Relaxed structures: WNbSeTe3

Shear strain was applied to WNbSeTe3 between [1-100] and [11-20]. The strain is the decrease of the right angle between them, in hundredths of a radian. Only the atoms relaxed in the strained cells.

WNbSeTe3 (P3m1), relaxed in r2SCAN+rVV10 (VASP):
{"group": "P3m1", "cell": {"a": 3.541, "c": 27.812}, "sites": [["Nb", "1a", 0, 0, 0.4983], ["Nb", "1b", "1/3", "2/3", 0.7556], ["Se", "1b", "1/3", "2/3", 0.0579], ["Se", "1b", "1/3", "2/3", 0.9434], ["Te", "1a", 0, 0, 0.1781], ["Te", "1a", 0, 0, 0.3077], ["Te", "1a", 0, 0, 0.6882], ["Te", "1a", 0, 0, 0.8236], ["Te", "1b", "1/3", "2/3", 0.4307], ["Te", "1b", "1/3", "2/3", 0.5659], ["W", "1a", 0, 0, 0.0006], ["W", "1b", "1/3", "2/3", 0.2429]]}

WNbSeTe3 (P3m1), relaxed in rev-vdW-DF2 (Quantum ESPRESSO):
{"group": "P3m1", "cell": {"a": 3.532, "c": 27.671}, "sites": [["Nb", "1a", 0, 0, 0.4986], ["Nb", "1b", "1/3", "2/3", 0.7547], ["Se", "1b", "1/3", "2/3", 0.0587], ["Se", "1b", "1/3", "2/3", 0.9425], ["Te", "1a", 0, 0, 0.1773], ["Te", "1a", 0, 0, 0.3097], ["Te", "1a", 0, 0, 0.686], ["Te", "1a", 0, 0, 0.8239], ["Te", "1b", "1/3", "2/3", 0.4298], ["Te", "1b", "1/3", "2/3", 0.5675], ["W", "1a", 0, 0, 0.0006], ["W", "1b", "1/3", "2/3", 0.2435]]}

WNbSeTe3 (P3m1), +0.75% shear strain between [1-100] and [11-20], relaxed in r2SCAN+rVV10 (VASP):
12
Lattice="3.0729 1.7818 0 -3.0597 1.7588 0 0 0 27.83" pbc="T T T"
W 0.011 3.539 0.013
Se -1.018 1.767 1.605
Te 3.071 1.781 4.958
W -1.018 1.769 6.761
Te 3.071 1.781 8.562
Te -1.014 1.774 11.989
Nb 0.002 0.003 13.871
Te -1.014 1.773 15.751
Te 0.016 3.534 19.153
Nb -1.013 1.763 21.03
Te 0.016 3.534 22.919
Se -1.018 1.767 26.252

WNbSeTe3 (P3m1), +0.75% shear strain between [1-100] and [11-20], relaxed in rev-vdW-DF2 (Quantum ESPRESSO):
12
Lattice="3.0657 1.7776 0 -3.0524 1.7547 0 0 0 27.6672" pbc="T T T"
W 0 0.005 0.016
Se -1.013 1.769 1.623
Te 0.014 3.526 4.907
W -1.012 1.76 6.738
Te 0.014 3.526 8.568
Te -1.013 1.763 11.891
Nb 0.013 3.529 13.796
Te -1.013 1.764 15.7
Te 0.012 3.53 18.98
Nb -1.014 1.765 20.881
Te 0.012 3.53 22.796
Se -1.013 1.769 26.075

WNbSeTe3 (P3m1), +1.5% shear strain between [1-100] and [11-20], relaxed in r2SCAN+rVV10 (VASP):
12
Lattice="3.0796 1.7933 0 -3.053 1.7473 0 0 0 27.83" pbc="T T T"
W 0.001 0.02 0.014
Se -1.008 1.787 1.606
Te 0.028 3.534 4.958
W -1.007 1.763 6.762
Te 0.028 3.533 8.563
Te -1.007 1.759 11.989
Nb 0.028 3.529 13.871
Te -1.007 1.758 15.751
Te 0.023 3.527 19.151
Nb -1.014 1.757 21.029
Te 0.023 3.527 22.919
Se -1.009 1.786 26.252

WNbSeTe3 (P3m1), +1.5% shear strain between [1-100] and [11-20], relaxed in rev-vdW-DF2 (Quantum ESPRESSO):
12
Lattice="3.0723 1.7891 0 -3.0458 1.7432 0 0 0 27.6672" pbc="T T T"
W 0 0.003 0.017
Se -1.006 1.767 1.624
Te 0.026 3.522 4.906
W -1.006 1.757 6.738
Te 0.027 3.523 8.567
Te -1.007 1.765 11.889
Nb 0.026 3.529 13.794
Te -1.007 1.765 15.699
Te 0.027 3.526 18.98
Nb -1.006 1.762 20.882
Te 0.027 3.525 22.797
Se -1.006 1.767 26.077

WNbSeTe3 (P3m1), +2.25% shear strain between [1-100] and [11-20], relaxed in r2SCAN+rVV10 (VASP):
12
Lattice="3.0862 1.8048 0 -3.0464 1.7358 0 0 0 27.83" pbc="T T T"
W 0.002 0.014 0.015
Se -1.001 1.78 1.607
Te 0.041 3.53 4.959
W -1.002 1.758 6.762
Te 0.04 3.529 8.563
Te -1.007 1.76 11.989
Nb 0.035 3.53 13.872
Te -1.007 1.76 15.753
Te 0.042 3.529 19.148
Nb -0.999 1.758 21.026
Te 0.043 3.529 22.916
Se -1.001 1.78 26.253

WNbSeTe3 (P3m1), +2.25% shear strain between [1-100] and [11-20], relaxed in rev-vdW-DF2 (Quantum ESPRESSO):
12
Lattice="3.0789 1.8006 0 -3.0392 1.7317 0 0 0 27.6672" pbc="T T T"
W -0.001 0.009 0.016
Se -1.001 1.772 1.623
Te 0.04 3.516 4.905
W -1 1.75 6.736
Te 0.04 3.516 8.565
Te -1 1.762 11.887
Nb 0.04 3.525 13.794
Te -1 1.762 15.699
Te 0.04 3.523 18.983
Nb -0.999 1.76 20.886
Te 0.04 3.522 22.801
Se -1.001 1.772 26.076
